Crystal record: LaBiInS4Cl (Cm)

LaBiInS4Cl was built from Bi2InS4Cl (C2/m) by replacing 50% of the Bi by La in an ordered pattern.

Our DFT code relaxed the cell in r2SCAN, with our DFT code's soft PAW datasets, plane waves to 500 eV, Gaussian smearing of 0.02 eV. That geometry also served for the hybrid HSE06 (VASP). A copy was also relaxed with PBEsol (our DFT code).

Computing times, on virtual CPUs of a shared AMD EPYC server
Method | k-points | One run
r2SCAN (our DFT code) | 7×7×4 | 2.6 min on 1 CPU
PBEsol (our DFT code) | 7×7×4 | 84 s on 1 CPU
r2SCAN+D3(BJ)-ATM (our DFT code) | 7×7×4 | 88 s on 1 CPU
mBEEF (VASP) | 7×7×4 | not given
HSE06 (VASP) | 4×4×2 | not given
DD-RSH-CAM+SOC (our DFT code) | 4×4×2 | 8.9 min on 2 CPUs
One run is the wall time to compute the 8-atom cell from scratch, at fixed geometry with those k-points, plus any analysis of its bands, orbitals and charges, which differs between methods. One run of DD-RSH-CAM+SOC (our DFT code) leaves out the run for its permittivity.

Spin-orbit coupling is left out of the properties listed below, though the crystal holds Bi. The formation energy's elemental references include the S8 molecule.

The crystal is monoclinic (Cm). Its primitive cell in POSCAR format:
LaBiInS4Cl
1.0
6.2406 -2.0065 0.0895
6.2406 2.0065 0.0895
-3.5636 0 7.648
S Cl In La Bi
4 1 1 1 1
Direct
0.1628 0.1628 0.3113
0.8442 0.8442 0.6877
0.3782 0.3782 0.0678
0.6275 0.6275 0.9461
0.5211 0.5211 0.513
0.9892 0.9892 0.9994
0.1869 0.1869 0.7099
0.7901 0.7901 0.2647

At 0 K, r2SCAN finds no imaginary vibration at the zone centre. Its r2SCAN energy of mixing from Bi2InS4Cl and La2InS4Cl in the C2/m structure is −15 meV/atom.

Property | Method and value
Band gap (eV) | r2SCAN gives 2.05, HSE06 gives 2.48, PBEsol gives 1.63
Formation energy (eV/atom) | r2SCAN gives −1.364, PBEsol gives −1.186
Volume per atom (Å³) | r2SCAN gives 24.10, PBEsol gives 22.92
Mean static permittivity | r2SCAN gives 29.0, PBEsol gives 30.1
Bulk modulus (GPa) | PBEsol gives 51

In r2SCAN the gap is nearly direct; the valence edge is mainly S p; the conduction edge is mainly Bi p, S p and In s.